Computed properties of Cs2AuMnBr6 (I4/mmm)

The starting structure is a calculated one from the Alexandria database (agm004470320).

Structure relaxed by HSE06 in our DFT code. Also run on that structure: r2SCAN+SOC (VASP). Relaxed separately: r2SCAN (our DFT code).

Computing times, on virtual CPUs of a shared AMD EPYC server
Method | k-points | One run
HSE06 (our DFT code) | 5×5×5 | 60 s on 12 CPUs
r2SCAN (our DFT code) | 5×5×5 | 1.9 min on 1 CPU
r2SCAN+SOC (VASP) | 5×5×5 | not given
r2SCAN+rVV10 (our DFT code) | 5×5×5 | 92 s on 4 CPUs
HISS (our DFT code) | 2×2×2 | 98 s on 1 CPU
PBEsol+DMFT (w2dynamics) | 6×6×6 | not given
One run is the wall time to compute the 10-atom cell from scratch, at fixed geometry with those k-points, plus any analysis of its bands, orbitals and charges, which differs between methods. Semilocal runs correct the energies, forces and stresses of HISS (our DFT code) for a coarse k-mesh, and a single run's time leaves them out. DMFT's k-points and times are for primitive cells, which can have fewer atoms, and one run covers its bands and all the iterations of its loop.

The formation energy's elemental references include the Br2 molecule and antiferromagnetic fcc Mn. Bulk Cs2AuMnBr6 was computed with parallel spins. At its relaxed geometry under PBEsol, the lower of two antiparallel starts ends within 15 meV per magnetic atom, so the true order is left open. A review of the runs doubts the band gap from PBEsol+DMFT (w2dynamics), r2SCAN+rVV10 (our DFT code) and r2SCAN+SOC (VASP), as the result may owe much to the strain of another method's geometry.

The crystal is tetragonal (I4/mmm). Its primitive cell in extended XYZ format, in Å:
10
Lattice="-4.036 4.036 5.4993 4.036 -4.036 5.4993 4.036 4.036 -5.4993" pbc="T T T"
Mn 0 0 0
Br 0 0 3.065
Br 0 0 7.934
Br 1.727 1.727 0
Br 2.309 2.309 5.499
Br 2.309 -2.309 5.499
Br -2.309 2.309 5.499
Cs 0 4.036 2.75
Cs 4.036 0 2.75
Au 0 0 5.499

At 0 K, PBEsol in our DFT code finds no imaginary vibration at the zone centre, though the machine-learned potential PET-OMat-S finds a vibration that is very soft or unstable.

Method | Band gap (eV) | Formation energy (eV/atom) | Spin moment per atom (μB) | Volume per atom (Å³)
HSE06 | 1.07 | −1.266 | 0.40 | 35.83
r2SCAN | 0.37 | −1.398 | 0.40 | 33.82
r2SCAN+SOC | 0.62 | n/a | 0.40 | n/a

Dynamical mean-field theory (PBEsol+DMFT in w2dynamics; U = 6.8 eV and J = 0.76 eV on Mn d; a static U of 3 eV on Br p) describes the paramagnet at 600 K. Such results depend on U and J, and a gap is typically 0.6 eV off. The paramagnet is an insulator, whose states are 3% Mn d just below the gap and 25% just above. It has a gap of about 0.6 eV and unscreened d moments of up to 4.3 μB.